Computed properties of BaSrCaFeSe6 (P42/mmc)

This crystal was built from Ba2CaFeO6 (Fm-3m) by replacing 50% of the Ba by Sr in an ordered pattern, then rearranging the Sr and Ba atoms into a pattern of space group P42/mmc, then replacing O by Se.

Method
PBEsol: plane-wave DFT (our DFT code), gave the structure
HSE06: hybrid DFT (our DFT code), at the PBEsol geometry

Computing times, on virtual CPUs of a shared AMD EPYC server
Method | k-points | One run
PBEsol (our DFT code) | 5×5×3 | 84 s on 2 CPUs
r2SCAN (VASP) | 5×5×3 | not given
HSE06 (our DFT code) | 5×5×3 | 2.6 min on 16 CPUs
HISS (our DFT code) | 3×3×2 | 2 min on 8 CPUs
One run is the wall time to compute the 20-atom cell from scratch, at fixed geometry with those k-points, plus any analysis of its bands, orbitals and charges, which differs between methods.

A machine-learned potential finds that this structure, once disturbed, distorts and gains at least 127 meV per atom. HSE06 tends to make a metal's bands too wide and its moments too large, so a GGA is often nearer to measurement. The density of states is a broadened average over interpolated bands, and can be 20% or more from the value at the Fermi level itself. Bulk BaSrCaFeSe6 was computed with parallel spins. At its relaxed geometry under PBEsol, one antiparallel start ends about 45 meV per magnetic atom higher, and no other order was tried.

Structure
The crystal is tetragonal (P42/mmc). Its primitive cell in extended XYZ format, in Å:
20
Lattice="0 5.0566 -5.0566 0 5.0566 5.0566 10.0512 0 0" pbc="T T T"
Se 2.699 0 0
Se 7.725 5.057 0
Se 7.352 0 0
Se 2.326 5.057 0
Se 5.026 7.764 -0.039
Se 0 2.708 0.039
Se 5.026 2.349 0.039
Se 0 7.406 -0.039
Se 5.026 5.018 2.708
Se 0 5.096 -2.349
Se 5.026 5.096 -2.708
Se 0 5.018 2.349
Ca 0 0 0
Ca 5.026 5.057 0
Fe 5.026 0 0
Fe 0 5.057 0
Sr 2.513 2.528 2.528
Sr 7.538 2.528 2.528
Ba 7.538 2.528 -2.528
Ba 2.513 2.528 -2.528

Properties
Method | Formation energy (eV/atom) | Spin moment per atom (μB) | Volume per atom (Å³) | Density of states within 0.4 eV of E_F (states/eV per atom)
PBEsol | −1.037 | 0.26 | 25.70 | 0.80
HSE06 | n/a | 0.21 | n/a | 0.46

It has no band gap in PBEsol, and the states at the Fermi level are mainly Se p and Fe d. It has none in HSE06 either. PBEsol+DMFT in the program w2dynamics has no result, as its self-consistent loop didn't settle.